Cubic Pt7Pb from first principles

This crystal was derived from Pt7Ge (Fm-3m) by replacing Ge by Pb.

r2SCAN: meta-GGA DFT (VASP), gave the structure
PBEsol: plane-wave DFT (GPAW), relaxed for itself
RPA@r2SCAN: random-phase approximation (VASP), at the r2SCAN geometry

Computing times, on virtual CPUs of a shared AMD EPYC server
Method | k-points | One run
r2SCAN (VASP) | 8×8×8 | not given
r2SCAN (GPAW) | 8×8×8 | 2 min on 8 CPUs
PBEsol (GPAW) | 8×8×8 | 2.6 min on 2 CPUs
OFR2 (VASP) | 8×8×8 | not given
SCAN (VASP) | 8×8×8 | not given
RPA@r2SCAN (VASP) | n/a | not given
One run is the wall time to compute the 8-atom cell from scratch, at fixed geometry with those k-points, plus any analysis of its bands, orbitals and charges, which differs between methods. The RPA's time for a cell covers about twenty starts of its program, on the primitive cell and several k-meshes, which count as one run.

The RPA's numerical error is about 5 meV per atom in a crystal with a clear gap and 15 in one without, or at times three times that, so it doesn't resolve smaller differences. The density of states is a broadened average over interpolated bands, and can be 20% or more from the value at the Fermi level itself.

Property | Method and value
Formation energy (eV/atom) | r2SCAN gives −0.037, PBEsol gives −0.032, RPA@r2SCAN gives −0.061
Volume per atom (Å³) | r2SCAN gives 16.24, PBEsol gives 15.90
Bulk modulus (GPa) | r2SCAN gives 230, PBEsol gives 241
Density of states at E_F (states/eV per atom) | r2SCAN gives 1.11, PBEsol gives 1.14
Shear modulus (GPa) | r2SCAN gives 43, PBEsol gives 52
Debye temperature from elasticity (K) | r2SCAN gives 196, PBEsol gives 213

It has no band gap in r2SCAN, and the states at the Fermi level are mainly Pt d. The tight-binding model GFN1-xTB disagrees on the shear modulus, giving 8 GPa. The hybrid HSE06 in the program VASP has no result, as it failed a test of convergence.

At 0 K, PBEsol finds no imaginary vibration at the zone centre.

{"space_group": "Fm-3m (No. 225)", "abc_angstrom": [8.039, 8.039, 8.039], "angles": [90, 90, 90], "sites": [["Pb", "4b", 0, 0, 0.5], ["Pt", "4a", 0, 0, 0], ["Pt", "24d", 0, 0.25, 0.25]]}